Relaxed structures: SnGe2

Films of SnGe2 with (11-20) faces were cut to different thicknesses. Hydrogen caps every broken bond. Indices refer to the conventional cell of the ordered crystal (P-3m1). On the cubic axes of the simpler crystal in which Ge and Sn aren't told apart, (11-20) is of the type {110}. The in-plane lattice was held at the bulk's, and all atoms relaxed.

SnGe2 (P-3m1), relaxed in PBE (GPAW):
{"group": "P-3m1", "cell": {"a": 4.289, "c": 10.519}, "sites": [["Ge", "2d", "1/3", "2/3", 0.2262], ["Ge", "2d", "1/3", "2/3", 0.4638], ["Sn", "2c", 0, 0, 0.1363]]}

The (11-20) surface of SnGe2 (P-3m1), 4.3 Å film, hydrogen-capped, relaxed in PBE (GPAW):
24
Lattice="10.5189 0 0 0 7.4286 0 0 0 17.9759" pbc="T T F"
H 2.011 2.93 6.458
H 8.508 4.499 6.458
H 8.612 0.414 6.722
H 5.132 1.816 6.732
H 5.387 5.613 6.732
H 1.907 7.014 6.722
Sn 1.417 3.74 7.872
Sn 9.102 3.689 7.872
Ge 8.147 1.222 7.984
Ge 2.372 6.207 7.984
Ge 5.677 1.171 8.054
Ge 4.841 6.257 8.054
Ge 4.841 2.543 9.922
Ge 5.677 4.886 9.922
Ge 2.372 2.493 9.992
Ge 8.147 4.936 9.992
Sn 1.417 0.026 10.103
Sn 9.102 7.403 10.103
H 5.387 1.899 11.244
H 5.132 5.53 11.244
H 1.907 3.3 11.253
H 8.612 4.129 11.253
H 8.508 0.784 11.518
H 2.011 6.644 11.518

The (11-20) surface of SnGe2 (P-3m1), 6.4 Å film, hydrogen-capped, relaxed in PBE (GPAW):
30
Lattice="10.5189 0 0 0 7.4286 0 0 0 20.1203" pbc="T T F"
H 2.003 2.867 6.491
H 8.515 4.562 6.491
H 8.537 0.455 6.651
H 1.982 6.974 6.651
H 5.042 1.823 6.798
H 5.477 5.605 6.798
Ge 8.115 1.243 7.94
Sn 1.424 3.725 7.886
Sn 9.095 3.704 7.886
Ge 2.404 6.185 7.94
Ge 5.645 1.191 8.104
Ge 4.874 6.237 8.104
Sn 1.427 0.008 10.06
Ge 2.341 2.505 10.06
Ge 4.841 2.509 10.06
Ge 5.677 4.92 10.06
Ge 8.178 4.923 10.06
Sn 9.092 7.421 10.06
Ge 5.645 1.191 12.016
Ge 4.874 6.237 12.016
Ge 8.115 1.243 12.18
Sn 1.424 3.725 12.234
Sn 9.095 3.704 12.234
Ge 2.404 6.185 12.18
H 5.042 1.823 13.322
H 5.477 5.605 13.322
H 8.537 0.455 13.47
H 1.982 6.974 13.47
H 2.003 2.867 13.63
H 8.515 4.562 13.63

The (11-20) surface of SnGe2 (P-3m1), 8.6 Å film, hydrogen-capped, relaxed in PBE (GPAW):
36
Lattice="10.5189 0 0 0 7.4286 0 0 0 22.2648" pbc="T T F"
H 1.988 2.87 6.46
H 8.531 4.559 6.46
H 8.516 0.456 6.637
H 2.003 6.973 6.637
H 5.005 1.832 6.856
H 5.514 5.597 6.856
Ge 8.108 1.251 7.929
Sn 1.428 3.718 7.871
Sn 9.091 3.71 7.871
Ge 2.411 6.178 7.929
Ge 5.645 1.192 8.142
Ge 4.874 6.237 8.142
Sn 1.428 0.003 10.047
Ge 2.355 2.496 10.046
Ge 8.164 4.933 10.046
Sn 9.09 7.426 10.047
Ge 4.859 2.494 10.119
Ge 5.66 4.934 10.119
Ge 5.66 1.22 12.146
Ge 4.859 6.209 12.146
Ge 8.164 1.219 12.219
Sn 1.428 3.717 12.218
Sn 9.09 3.711 12.218
Ge 2.355 6.21 12.219
Ge 4.874 2.522 14.123
Ge 5.645 4.906 14.123
Ge 2.411 2.463 14.336
Ge 8.108 4.965 14.336
Sn 1.428 0.004 14.394
Sn 9.091 7.425 14.394
H 5.514 1.883 15.409
H 5.005 5.546 15.409
H 2.003 3.258 15.628
H 8.516 4.17 15.628
H 8.531 0.845 15.805
H 1.988 6.584 15.805
